Computed properties of GaAlTe2 (P-6m2)

The starting structure is a calculated one, made by putting other elements into a structure from the Materials Project or the Crystallography Open Database and relaxing it with the learned potential PET-OMat.

How was it computed?
Structure relaxed by r2SCAN+D3(BJ) in the program VASP. Relaxed separately: the hybrid HSE06+D3 (VASP), rev-vdW-DF2 (VASP) and the machine-learned potential PET-OMAD-S+D3(BJ).

Computing times, on virtual CPUs of a shared AMD EPYC server
Method | k-points | One run
r2SCAN+D3(BJ) (VASP) | 7×7×2 | not given
r2SCAN+D3(BJ) (GPAW) | 7×7×2 | 1.7 min on 2 CPUs
rev-vdW-DF2 (VASP) | 7×7×2 | not given
r2SCAN+rVV10 (VASP) | 7×7×2 | not given
SCAN+rVV10 (VASP) | 7×7×2 | not given
HSE06+D3 (VASP) | 3×3×1 | not given
B1WC (VASP) | 4×4×1 | not given
PET-OMAD-S+D3(BJ) | n/a | under 1 s on 1 CPU
One run is the wall time to compute the 8-atom cell from scratch, at fixed geometry with those k-points, plus any analysis of its bands, orbitals and charges, which differs between methods. Semilocal runs correct the energies, forces and stresses of HSE06+D3 (VASP) for a coarse k-mesh, and a single run's time leaves them out.

Spin-orbit coupling is left out of the properties listed below, though the crystal holds Te. HSE06+D3 (VASP): In tests on layered crystals, this functional mostly had a layer's own lattice within 1%, but put the layers 2 to 3% too far apart. The HSE06+D3 k-mesh is coarse, which can put its gap about 0.1 eV off.

Where are the atoms?
The crystal is hexagonal (P-6m2). Its primitive cell in POSCAR format:
GaAlTe2
1.0
4.0749 0 0
-2.0375 3.529 0
0 0 17.1254
Al Ga Te
2 2 4
Direct
0.3333 0.6667 0.4254
0.3333 0.6667 0.5746
0 0 0.0708
0 0 0.9292
0 0 0.3517
0 0 0.6483
0.6667 0.3333 0.1441
0.6667 0.3333 0.8559

What does the calculation predict?
Property | r2SCAN+D3(BJ) | HSE06+D3 | rev-vdW-DF2 | PET-OMAD-S+D3(BJ)
Band gap (eV) | 0.83 | 1.29 | 0.41 | n/a
Formation energy (eV/atom) | −0.420 | n/a | −0.349 | −0.238
Volume per atom (Å³) | 30.78 | 31.23 | 31.03 | 28.22
Bulk modulus (GPa) | 25 | 20 | 24 | 36
Harmonic-mean electron mass (m_e) | 0.402 | n/a | 0.434 | n/a
Harmonic-mean hole mass (m_e) | 0.31 | n/a | 0.21 | n/a
Shear modulus (GPa) | 16 | 13 | 15 | 18

In r2SCAN+D3(BJ) the gap is indirect; the valence edge is mainly Te p; the conduction edge is mainly Ga s and Te p.

What is known of its stability?
At 0 K, rev-vdW-DF2 finds no imaginary vibration at the zone centre.